SrCo3Ru4O12 (Im-3)

The starting structure is that of SrCu3Ru4O12 (Im-3), with Cu replaced by Co.

VASP relaxed the atoms and the lattice in PBE+U, with PBE PAW potentials (O, Co, Sr_sv, Ru_pv), a 520 eV cutoff, Gaussian smearing of 0.05 eV, U = 3.32 eV on Co d and 4×4×4 k-points along the computed cell's own vectors. r2SCAN was run once at that geometry, with no U, from the same starting spins. The spins are collinear and spin–orbit coupling is left out, so no moment has an orbital part. An atom's moment is the part within a sphere round it, so the atoms' moments needn't add up to the cell's. In a test, such moments on V to Ni lay typically 0.2 to 0.4 μB from measured ordered moments. In a test, a search of spin orders like the one below ended with antiparallel spins for three in four known antiferromagnets, and with parallel ones for seven in eight ferromagnets.

Computing times, on virtual CPUs of a shared server
Method | k-points | Work | Runs | Total CPU time
PBE+U (VASP) | 4×4×4 | 1 cell of 20 atoms, relaxed | 7 | 8.9 h
r2SCAN (VASP) | 4×4×4 | 1 cell of 20 atoms, fixed geometry | 1 | 27 min
A total includes any relaxation, mostly from another method's geometry, and further runs for band edges, spin states, other properties or references, whose cells and meshes can differ.

In a metal, r2SCAN tends to overstate moments. The PBE+U formation energy is against the pure elements, each relaxed by the same method but with no U on Co. It includes the fitted corrections of Wang et al. (2021) that the Materials Project uses: −0.687 eV for each O and −1.638 eV for each Co. In a test on known compounds, such values lay typically 0.05 eV per atom from measured enthalpies, and over 0.18 in one case of ten. It doesn't show whether the crystal is stable against other compounds.

The crystal is cubic, Im-3 (No. 204), with a = 7.542 Å. These and the sites are of the conventional cell, and the computed one has 20 atoms.

Element | Site | Position | Spin moment in PBE+U (μB) | Spin moment in r2SCAN (μB)
O | 24g | 0, 0.3111, 0.1788 | −0.10 | 0.13
Co | 6b | 0, 0, 1/2 | 2.46 | 1.53
Sr | 2a | 0, 0, 0 | 0.01 | 0.00
Ru | 8c | 1/4, 1/4, 1/4 | −1.24 | 1.09

Property | Method and value
Net spin moment of the 20-atom cell | PBE+U gives 1.00 μB, r2SCAN gives 11.00 μB
Formation energy | PBE+U gives −1.575 eV/atom
Volume | PBE+U gives 10.73 Å³ per atom

In PBE+U the state given has antiparallel spins that don't cancel, and no gap or one of under 0.1 eV. Its spins started with sizes of 4 μB on Co and 2 μB on Ru. The crystal was first relaxed from a start with parallel spins, and two other patterns of signs were then tried at that geometry. The first state is the one given. The nearest other had antiparallel spins that don't cancel, with a net moment of 2.91 μB for this cell, and lay 75 meV per atom of Co or Ru above it. An order that wasn't tried may lie lower. The relaxation kept the symmetry of the atoms and their starting spins. Any distortions of under 0.02 Å were then averaged out. r2SCAN reached another spin state than PBE+U did.